Nb2TaIrO8 (Imm2)

Nb2TaIrO8 was built from Nb2RuIrO8 (Imm2; itself made from IrO2 by substitution) by replacing Ru by Ta.

Structure relaxed by r2SCAN in the program VASP. Also run on that structure: the hybrid HSE06 (VASP). Relaxed separately: the machine-learned potential PET-OMat-S and MS1 (VASP).

Computing times, on virtual CPUs of a shared AMD EPYC server
Method | k-points | One run
r2SCAN (VASP) | 7×7×7 | not given
r2SCAN (GPAW) | 7×7×7 | 5.8 min on 8 CPUs
LAK (VASP) | 7×7×7 | not given
MS1 (VASP) | 7×7×7 | not given
r2SCAN+SOC (VASP) | 7×7×7 | not given
HSE06 (VASP) | 6×6×6 | not given
sX-LDA (VASP) | 4×4×4 | not given
PET-OMat-S | n/a | under 1 s on 1 CPU
PBEsol+DMFT (w2dynamics) | 8×8×8 | not given
One run is the wall time to compute the 12-atom cell from scratch, at fixed geometry with those k-points, plus any analysis of its bands, orbitals and charges, which differs between methods. HSE06 (VASP) takes its exact exchange from every second k-point along each axis. DMFT's k-points and times are for primitive cells, which can have fewer atoms, and one run covers its bands and all the iterations of its loop.

A machine-learned potential finds that this structure, once disturbed, distorts and gains at least 18 meV per atom. HSE06 tends to make a metal's bands too wide and its moments too large, so a GGA is often nearer to measurement. MS1 is a meta-GGA “made simple”, with one fitted parameter. The density of states is a broadened average over interpolated bands, and can be 20% or more from the value at the Fermi level itself.

Formation energy (eV/atom): r2SCAN gives −2.427, MS1 gives −2.210
Volume per atom (Å³): r2SCAN gives 11.61, PET-OMat-S gives 11.96, MS1 gives 11.59
Bulk modulus (GPa): PET-OMat-S gives 230
Density of states within 0.4 eV of E_F (states/eV per atom): r2SCAN gives 0.33, HSE06 gives 0.17, MS1 gives 0.29

It has no band gap in r2SCAN, and the states at the Fermi level are mainly Nb d. It has none in HSE06 either. Dynamical mean-field theory (PBEsol+DMFT in w2dynamics; U = 3.1 eV and J = 0.48 eV on Nb d; a static U of 8 eV on O p) describes the paramagnet at 600 K. Such results depend on U and J, and some true Mott insulators stay metals. The paramagnet is a Fermi liquid. It has a mass enhancement of 1.1 and no large unscreened d moment.

At 0 K, PET-OMat-S finds no imaginary vibration at the zone centre.

The crystal is orthorhombic (Imm2). Its primitive cell in extended XYZ format, in Å:
12
Lattice="-3.4397 3.4549 -2.9307 3.4397 -3.4549 -2.9307 -3.4397 -3.4549 2.9307" pbc="T T T"
O -3.44 -1.437 -2.871
O -1.992 -3.455 1.486
O -3.44 1.437 -2.871
O -1.447 0 -1.445
O -3.44 -1.437 0.001
O -2.044 -3.455 -1.503
O 0 -2.018 -2.93
O -1.395 0 -4.433
Nb 0 0 -0.094
Nb 0 -3.455 -1.545
Ta -3.44 0 -1.393
Ir 0 0 -2.918